Relaxed structures: Cu2HfSe2Te

Films of Cu2HfSe2Te with (110) faces were cut to different thicknesses. Each has the bulk's composition, and bare surfaces. Indices refer to the conventional cell of the ordered crystal (C2/m). The in-plane lattice was held at the bulk's, and all atoms relaxed.

Cu2HfSe2Te (C2/m), relaxed in PBEsol:
{"group": "C2/m", "cell": {"a": 19.511, "b": 3.913, "c": 7.085, "beta": 99.92}, "sites": [["Cu", "4i", 0.047, 0, 0.1544], ["Cu", "4i", 0.2116, 0.5, 0.4226], ["Hf", "4i", 0.1398, 0.5, 0.0431], ["Se", "4i", 0.0785, 0, 0.8328], ["Se", "4i", 0.0857, 0.5, 0.3445], ["Te", "4i", 0.2497, 0.5, 0.7864]]}

Cu2HfSe2Te (C2/m), relaxed in r2SCAN:
{"group": "C2/m", "cell": {"a": 19.761, "b": 3.963, "c": 7.201, "beta": 100.06}, "sites": [["Cu", "4i", 0.0467, 0, 0.1556], ["Cu", "4i", 0.2117, 0.5, 0.4235], ["Hf", "4i", 0.1407, 0.5, 0.0449], ["Se", "4i", 0.0794, 0, 0.8407], ["Se", "4i", 0.0864, 0.5, 0.3395], ["Te", "4i", 0.2496, 0.5, 0.7835]]}

The (110) surface of Cu2HfSe2Te (C2/m), 3.8 Å film, relaxed in HSE06:
12
Lattice="7.2587 0.0592 0 -1.6434 9.9729 0 0 0 16.1766" pbc="T T F"
Se 4.414 8.218 5.956
Te 0.96 5.753 6.699
Cu 6.718 0.058 7.323
Se 5.943 2.266 7.308
Cu 3.286 6.717 7.383
Hf -1.164 7.445 7.633
Hf -0.467 4.117 8.543
Cu 2.343 4.905 8.793
Cu 0.554 1.59 8.854
Se -0.315 9.355 8.869
Te 4.668 5.868 9.478
Se 1.214 3.404 10.221

The (110) surface of Cu2HfSe2Te (C2/m), 3.8 Å film, relaxed in PBEsol:
12
Lattice="7.0843 0.0018 0 -1.681 9.806 0 0 0 16.1766" pbc="T T F"
Se 4.234 8.038 5.967
Te 0.927 5.627 6.658
Se 5.74 2.133 7.306
Cu 4.904 9.785 7.348
Cu 3.189 6.566 7.427
Hf -1.159 7.306 7.64
Hf -0.521 4.061 8.537
Cu 2.214 4.803 8.749
Cu 0.5 1.584 8.828
Se -0.336 9.236 8.87
Te 4.477 5.741 9.518
Se 1.17 3.331 10.209

The (110) surface of Cu2HfSe2Te (C2/m), 3.8 Å film, relaxed in r2SCAN:
12
Lattice="7.2014 -0.0054 0 -1.7188 9.9297 0 0 0 16.1766" pbc="T T F"
Se 4.304 8.13 5.982
Te 0.914 5.737 6.681
Se 5.835 2.146 7.31
Cu 4.974 9.909 7.349
Cu 3.233 6.633 7.422
Hf -1.199 7.419 7.656
Hf -0.521 4.091 8.521
Cu 0.508 1.595 8.828
Cu 2.248 4.872 8.754
Se -0.353 9.358 8.867
Te 4.568 5.768 9.496
Se 1.177 3.375 10.195

The (110) surface of Cu2HfSe2Te (C2/m), 7.7 Å film, relaxed in HSE06:
24
Lattice="7.2587 0.0592 0 -1.6434 9.9729 0 0 0 20.0108" pbc="T T F"
Se 4.408 8.453 5.924
Te 0.97 5.528 6.687
Cu 3.204 6.806 7.108
Hf -1.074 7.379 7.307
Se 6.121 2.256 7.632
Cu 4.701 9.788 8.012
Cu 0.938 1.465 8.512
Se -0.012 9.188 8.694
Cu 2.357 5.192 8.873
Hf -0.162 3.9 9.139
Te 4.801 5.949 9.137
Se 2.14 2.994 9.853
Se 3.495 9.422 10.157
Te 0.833 6.468 10.874
Hf 5.796 8.516 10.871
Cu 3.278 7.224 11.137
Se 5.647 3.229 11.317
Cu 6.34 0.979 11.499
Cu 0.934 2.629 11.998
Se 1.157 0.188 12.379
Hf -0.55 4.979 12.704
Cu 2.431 5.61 12.903
Te 4.665 6.888 13.324
Se 1.227 3.963 14.087

The (110) surface of Cu2HfSe2Te (C2/m), 7.7 Å film, relaxed in PBEsol:
24
Lattice="7.0843 0.0018 0 -1.681 9.806 0 0 0 20.0108" pbc="T T F"
Se 4.209 8.276 5.981
Te 0.936 5.358 6.718
Cu 3.103 6.641 7.201
Hf -1.069 7.232 7.319
Se 5.92 2.104 7.722
Cu 4.578 9.504 8.081
Cu 0.862 1.422 8.688
Se 0.025 9.06 8.652
Cu 2.195 5.147 8.955
Hf -0.209 3.821 9.246
Te 4.641 5.779 9.165
Se 2.135 2.944 9.921
Se 3.268 9.206 10.089
Te 0.763 6.37 10.846
Hf 5.613 8.328 10.765
Cu 3.209 7.002 11.056
Cu 6.222 0.921 11.323
Se 5.379 3.089 11.359
Cu 0.826 2.645 11.93
Se 1.165 0.24 12.288
Hf -0.611 4.916 12.691
Cu 2.301 5.508 12.81
Te 4.467 6.792 13.293
Se 1.195 3.873 14.03

The (110) surface of Cu2HfSe2Te (C2/m), 7.7 Å film, relaxed in r2SCAN:
24
Lattice="7.2014 -0.0054 0 -1.7188 9.9297 0 0 0 20.0108" pbc="T T F"
Se 4.24 8.384 5.969
Te 0.898 5.505 6.683
Cu 3.112 6.735 7.18
Hf -1.145 7.361 7.307
Se 6.007 2.144 7.638
Cu 4.582 9.658 8.064
Cu 0.857 1.456 8.555
Se -0.059 9.182 8.669
Cu 2.212 5.19 8.899
Te 4.685 5.847 9.134
Hf -0.235 3.865 9.163
Se 2.101 2.971 9.843
Se 3.38 9.323 10.168
Hf 5.716 8.43 10.848
Te 0.796 6.448 10.877
Cu 3.269 7.104 11.111
Se 5.54 3.112 11.341
Cu 6.342 0.909 11.456
Cu 0.899 2.637 11.947
Se 1.192 0.221 12.373
Hf -0.575 4.939 12.703
Cu 2.369 5.56 12.831
Te 4.583 6.79 13.328
Se 1.241 3.911 14.042

The (110) surface of Cu2HfSe2Te (C2/m), 11.5 Å film, relaxed in HSE06:
36
Lattice="7.2587 0.0592 0 -1.6434 9.9729 0 0 0 23.845" pbc="T T F"
Se 4.426 8.454 5.918
Te 1.025 5.502 6.703
Cu 3.24 6.783 7.094
Hf -1.03 7.354 7.249
Se 6.119 2.285 7.689
Cu 4.732 9.806 8.003
Cu 0.988 1.47 8.398
Se 0.059 9.186 8.605
Cu 2.326 5.32 8.994
Te 4.861 5.919 9.097
Hf -0.084 3.852 9.253
Se 2.283 2.954 9.702
Se 3.544 9.527 10.169
Hf 5.802 8.522 10.672
Cu 3.194 7.231 10.841
Te 0.769 6.381 10.941
Se 5.924 3.167 11.507
Cu 1.058 2.501 11.776
Cu 6.227 0.738 12.069
Se 1.361 0.071 12.338
Te 4.873 6.83 12.904
Cu 2.447 5.98 13.004
Hf -0.16 4.689 13.173
Se 2.098 3.684 13.676
Se 5.002 0.285 14.143
Hf -1.533 9.3 14.592
Te 0.781 7.293 14.748
Cu 3.315 7.892 14.851
Se 5.582 4.025 15.24
Cu 6.297 1.768 15.447
Cu 0.909 3.405 15.843
Se 1.166 0.953 16.156
Hf -0.587 5.798 16.596
Cu 2.402 6.428 16.751
Te 4.616 7.709 17.142
Se 1.215 4.758 17.927

The (110) surface of Cu2HfSe2Te (C2/m), 11.5 Å film, relaxed in PBEsol:
36
Lattice="7.0843 0.0018 0 -1.681 9.806 0 0 0 23.845" pbc="T T F"
Se 4.213 8.312 6.039
Te 0.983 5.36 6.767
Cu 3.134 6.645 7.241
Hf -1.034 7.241 7.318
Se 5.932 2.133 7.76
Cu 4.569 9.54 8.134
Cu 0.928 1.427 8.571
Se 0.108 9.067 8.633
Cu 2.184 5.236 9.067
Te 4.697 5.748 9.155
Hf -0.136 3.778 9.344
Se 2.257 2.9 9.802
Se 3.326 9.322 10.201
Hf 5.628 8.352 10.638
Cu 3.107 7.021 10.839
Te 0.683 6.272 10.965
Se 5.663 3.008 11.542
Cu 0.956 2.474 11.788
Cu 6.129 0.649 12.057
Se 1.422 0.115 12.303
Te 4.722 6.657 12.88
Cu 2.297 5.909 13.006
Hf -0.224 4.577 13.207
Se 2.078 3.607 13.644
Se 4.828 0.224 14.043
Hf -1.544 9.15 14.501
Te 0.707 7.182 14.69
Cu 3.221 7.693 14.779
Se 5.296 3.863 15.212
Cu 6.157 1.696 15.274
Cu 0.835 3.389 15.711
Se 1.153 0.991 16.085
Hf -0.647 5.687 16.527
Cu 2.27 6.284 16.604
Te 4.421 7.57 17.078
Se 1.191 4.618 17.806

The (110) surface of Cu2HfSe2Te (C2/m), 11.5 Å film, relaxed in r2SCAN:
36
Lattice="7.2014 -0.0054 0 -1.7188 9.9297 0 0 0 23.845" pbc="T T F"
Se 4.257 8.405 5.982
Te 0.955 5.488 6.708
Cu 3.15 6.728 7.179
Hf -1.1 7.354 7.259
Se 6.02 2.175 7.697
Cu 4.605 9.683 8.082
Cu 0.916 1.46 8.469
Se 0.015 9.186 8.599
Cu 2.207 5.292 9.007
Te 4.747 5.818 9.09
Hf -0.155 3.824 9.28
Se 2.232 2.934 9.734
Se 3.409 9.412 10.197
Hf 5.703 8.433 10.656
Cu 3.152 7.096 10.832
Te 0.708 6.352 10.944
Se 5.806 3.049 11.523
Cu 0.986 2.503 11.783
Cu 6.212 0.652 12.062
Se 1.393 0.106 12.322
Te 4.772 6.733 12.901
Cu 2.328 5.989 13.013
Hf -0.223 4.652 13.189
Se 2.071 3.673 13.648
Se 4.967 0.221 14.111
Hf -1.567 9.267 14.565
Te 0.733 7.267 14.755
Cu 3.273 7.793 14.838
Se 5.465 3.899 15.246
Cu 6.283 1.695 15.376
Cu 0.876 3.402 15.763
Se 1.179 0.98 16.149
Hf -0.621 5.736 16.586
Cu 2.331 6.357 16.666
Te 4.525 7.597 17.137
Se 1.224 4.68 17.863
